Relaxed structures: Co2Ni2Cu

Films of Co2Ni2Cu with (001) faces were cut to different thicknesses. Each has the bulk's composition, and bare surfaces. Indices refer to the conventional cell of the ordered crystal (Immm). The in-plane lattice was held at the bulk's, and all atoms relaxed.

The (001) surface of Co2Ni2Cu (Immm), 6.2 Å film, spin-polarized, relaxed in PBEsol (VASP):
5
Lattice="3.4702 0 0 0 2.4559 0 0 0 18.0196" pbc="T T F"
Co 0 0 6.615
Ni 1.735 1.228 7.661
Cu 0 0 9.01
Ni 1.735 1.228 10.359
Co 0 0 11.404

The (001) surface of Co2Ni2Cu (Immm), 12.4 Å film, spin-polarized, relaxed in PBEsol (VASP):
10
Lattice="3.4702 0 0 0 2.4559 0 0 0 24.2116" pbc="T T F"
Co 0 0 6.622
Ni 1.735 1.228 7.681
Cu 0 0 9.024
Ni 1.735 1.228 10.282
Co 0 0 11.518
Co 1.735 1.228 12.693
Ni 0 0 13.93
Cu 1.735 1.228 15.188
Ni 0 0 16.53
Co 1.735 1.228 17.59

The (001) surface of Co2Ni2Cu (Immm), 18.6 Å film, spin-polarized, relaxed in PBEsol (VASP):
15
Lattice="3.4702 0 0 0 2.4559 0 0 0 30.4035" pbc="T T F"
Co 0 0 6.622
Ni 1.735 1.228 7.678
Cu 0 0 9.024
Ni 1.735 1.228 10.281
Co 0 0 11.517
Co 1.735 1.228 12.69
Ni 0 0 13.937
Cu 1.735 1.228 15.202
Ni 0 0 16.466
Co 1.735 1.228 17.713
Co 0 0 18.887
Ni 1.735 1.228 20.123
Cu 0 0 21.379
Ni 1.735 1.228 22.726
Co 0 0 23.782
